Monoclinic MgSnF6 from first principles

This crystal was derived from CdTiF6 (C2/m) by replacing Cd by Mg, then replacing Ti by Sn.

Method
Our DFT code relaxed the cell in r2SCAN, with our DFT code's soft PAW datasets, plane waves to 500 eV, Gaussian smearing of 0.02 eV. That geometry also served for the hybrid HSE06 (our DFT code). A copy was also relaxed with PBEsol (our DFT code).

Computing times, on virtual CPUs of a shared AMD EPYC server
Method | k-points | One run
r2SCAN (our DFT code) | 5×5×5 | 36 s on 1 CPU
PBEsol (our DFT code) | 5×5×5 | 25 s on 1 CPU
Hartree-Fock (our DFT code) | 3×3×3 | 67 s on 1 CPU
HSE06 (our DFT code) | 3×3×3 | 45 s on 1 CPU
RPA@r2SCAN (VASP) | n/a | not given
HSE06+BSE (VASP) | 4×4×4 | not given
One run is the wall time to compute the 8-atom cell from scratch, at fixed geometry with those k-points, plus any analysis of its bands, orbitals and charges, which differs between methods. The time of a method with +BSE in its name includes its semilocal bands and screening, but not the run whose gap it borrows. The RPA's time for a cell covers about twenty starts of its program, on the primitive cell and several k-meshes, which count as one run.

Structure
The crystal is monoclinic (C2/m). Its primitive cell in JSON:
{"lattice_angstrom": [[4.6548, -2.7853, -0.1555], [4.6548, 2.7853, -0.1555], [-2.9469, 0.0, 4.483]], "species": ["F", "F", "F", "F", "F", "F", "Sn", "Mg"], "fractional": [[0.251, 0.251, 0.3511], [0.749, 0.749, 0.6489], [0.7995, 0.3006, 0.7995], [0.2005, 0.6994, 0.2005], [0.6994, 0.2005, 0.2005], [0.3006, 0.7995, 0.7995], [0.5, 0.5, 0.5], [0.0, 0.0, 0.0]]}

Properties
Property | r2SCAN | HSE06 | PBEsol
Band gap (eV) | 6.16 | 7.63 | 5.05
Formation energy (eV/atom) | −3.167 | n/a | −2.908
Volume per atom (Å³) | 14.21 | n/a | 14.57
Mean static permittivity | 4.6 | n/a | 4.9

In r2SCAN the gap is direct; the valence edge is mainly F p. Hartree-Fock typically makes a semiconductor's gap 5.9 eV too wide. Hartree-Fock in our DFT code disagrees on the band gap, giving 18.17 eV. Excitons were added by the Bethe-Salpeter equation (HSE06+BSE, in VASP), on PBEsol bands moved rigidly to the gap of HSE06. In tests, such excitons' binding energies lay up to 35% above those of published calculations. The ions are held still. In a polar crystal their screening weakens the real binding, at times severalfold if it is well under 1 eV. The equation's k-mesh and limited bands can put its refractive index 5% off, or 10% near the absorption edge. HSE06's gap is often 1 to 3 eV too narrow in a wide-gap crystal, and about 1 eV in a thin film, which puts the excitons too low by as much, and an index up to 15% too high. In HSE06+BSE, the lowest direct exciton's binding energy is 2.56 eV, the lowest bright exciton's energy is 5.58 eV and the mean refractive index at 589 nm is 1.46. The binding energy counts from the smallest direct gap, and that exciton is dark or weak.

Stability
At 0 K, r2SCAN finds it unstable, with imaginary vibration at the zone centre (down to 42i cm⁻¹). The RPA's numerical error is about 5 meV per atom in a crystal with a clear gap and 15 in one without, or at times three times that, so it doesn't resolve smaller differences. In RPA@r2SCAN (VASP), at the r2SCAN geometry, this crystal's formation energy from the elements is −3.103 eV/atom.